Relaxed structures: YZn

Biaxial strain was applied to YZn in the (001) plane. Positive strain is tensile. The atoms and the rest of the lattice relaxed, so that the only stress is the imposed one.

YZn (Pm-3m), -2% biaxial strain in the (001) plane, relaxed in PBEsol (our DFT code) (doubtful):
{"group": "P4/mmm", "cell": {"a": 3.451, "c": 3.598}, "sites": [["Y", "1a", 0, 0, 0], ["Zn", "1d", 0.5, 0.5, 0.5]]}

YZn (Pm-3m), -2% biaxial strain in the (001) plane, relaxed in AM05 (Quantum ESPRESSO):
{"group": "P4/mmm", "cell": {"a": 3.454, "c": 3.593}, "sites": [["Y", "1a", 0, 0, 0], ["Zn", "1d", 0.5, 0.5, 0.5]]}

YZn (Pm-3m), -2% biaxial strain in the (001) plane, relaxed in r2SCAN (our DFT code):
{"group": "P4/mmm", "cell": {"a": 3.495, "c": 3.637}, "sites": [["Y", "1a", 0, 0, 0], ["Zn", "1d", 0.5, 0.5, 0.5]]}

YZn (Pm-3m), -2% biaxial strain in the (001) plane, relaxed in PBE (SIESTA):
{"group": "P4/mmm", "cell": {"a": 3.484, "c": 3.631}, "sites": [["Y", "1a", 0, 0, 0], ["Zn", "1d", 0.5, 0.5, 0.5]]}

YZn (Pm-3m), -1% biaxial strain in the (001) plane, relaxed in PBEsol (our DFT code) (doubtful):
{"group": "P4/mmm", "cell": {"a": 3.486, "c": 3.559}, "sites": [["Y", "1a", 0, 0, 0], ["Zn", "1d", 0.5, 0.5, 0.5]]}

YZn (Pm-3m), -1% biaxial strain in the (001) plane, relaxed in AM05 (Quantum ESPRESSO):
{"group": "P4/mmm", "cell": {"a": 3.489, "c": 3.555}, "sites": [["Y", "1a", 0, 0, 0], ["Zn", "1d", 0.5, 0.5, 0.5]]}

YZn (Pm-3m), -1% biaxial strain in the (001) plane, relaxed in r2SCAN (our DFT code):
{"group": "P4/mmm", "cell": {"a": 3.531, "c": 3.601}, "sites": [["Y", "1a", 0, 0, 0], ["Zn", "1d", 0.5, 0.5, 0.5]]}

YZn (Pm-3m), -1% biaxial strain in the (001) plane, relaxed in PBE (SIESTA):
{"group": "P4/mmm", "cell": {"a": 3.519, "c": 3.585}, "sites": [["Y", "1a", 0, 0, 0], ["Zn", "1d", 0.5, 0.5, 0.5]]}

YZn (Pm-3m), +1% biaxial strain in the (001) plane, relaxed in PBEsol (our DFT code) (doubtful):
{"group": "P4/mmm", "cell": {"a": 3.557, "c": 3.486}, "sites": [["Y", "1a", 0, 0, 0], ["Zn", "1d", 0.5, 0.5, 0.5]]}

YZn (Pm-3m), +1% biaxial strain in the (001) plane, relaxed in AM05 (Quantum ESPRESSO):
{"group": "P4/mmm", "cell": {"a": 3.56, "c": 3.484}, "sites": [["Y", "1a", 0, 0, 0], ["Zn", "1d", 0.5, 0.5, 0.5]]}

YZn (Pm-3m), +1% biaxial strain in the (001) plane, relaxed in r2SCAN (our DFT code):
{"group": "P4/mmm", "cell": {"a": 3.602, "c": 3.534}, "sites": [["Y", "1a", 0, 0, 0], ["Zn", "1d", 0.5, 0.5, 0.5]]}

YZn (Pm-3m), +1% biaxial strain in the (001) plane, relaxed in PBE (SIESTA):
{"group": "P4/mmm", "cell": {"a": 3.59, "c": 3.521}, "sites": [["Y", "1a", 0, 0, 0], ["Zn", "1d", 0.5, 0.5, 0.5]]}

YZn (Pm-3m), +2% biaxial strain in the (001) plane, relaxed in PBEsol (our DFT code) (doubtful):
{"group": "P4/mmm", "cell": {"a": 3.592, "c": 3.45}, "sites": [["Y", "1a", 0, 0, 0], ["Zn", "1d", 0.5, 0.5, 0.5]]}

YZn (Pm-3m), +2% biaxial strain in the (001) plane, relaxed in AM05 (Quantum ESPRESSO):
{"group": "P4/mmm", "cell": {"a": 3.595, "c": 3.451}, "sites": [["Y", "1a", 0, 0, 0], ["Zn", "1d", 0.5, 0.5, 0.5]]}

YZn (Pm-3m), +2% biaxial strain in the (001) plane, relaxed in r2SCAN (our DFT code):
{"group": "P4/mmm", "cell": {"a": 3.638, "c": 3.505}, "sites": [["Y", "1a", 0, 0, 0], ["Zn", "1d", 0.5, 0.5, 0.5]]}

YZn (Pm-3m), +2% biaxial strain in the (001) plane, relaxed in PBE (SIESTA):
{"group": "P4/mmm", "cell": {"a": 3.626, "c": 3.492}, "sites": [["Y", "1a", 0, 0, 0], ["Zn", "1d", 0.5, 0.5, 0.5]]}

YZn (Pm-3m), +2% biaxial strain in the (001) plane, other dimensions held, relaxed in PBEsol (our DFT code):
{"group": "P4/mmm", "cell": {"a": 3.592, "c": 3.522}, "sites": [["Y", "1a", 0, 0, 0], ["Zn", "1d", 0.5, 0.5, 0.5]]}

YZn (Pm-3m), +2% biaxial strain in the (001) plane, other dimensions held, relaxed in AM05 (Quantum ESPRESSO):
{"group": "P4/mmm", "cell": {"a": 3.595, "c": 3.524}, "sites": [["Y", "1a", 0, 0, 0], ["Zn", "1d", 0.5, 0.5, 0.5]]}

YZn (Pm-3m), +2% biaxial strain in the (001) plane, other dimensions held, relaxed in r2SCAN (our DFT code):
{"group": "P4/mmm", "cell": {"a": 3.638, "c": 3.566}, "sites": [["Y", "1a", 0, 0, 0], ["Zn", "1d", 0.5, 0.5, 0.5]]}

YZn (Pm-3m), +2% biaxial strain in the (001) plane, other dimensions held, relaxed in PBE (SIESTA):
{"group": "P4/mmm", "cell": {"a": 3.626, "c": 3.555}, "sites": [["Y", "1a", 0, 0, 0], ["Zn", "1d", 0.5, 0.5, 0.5]]}
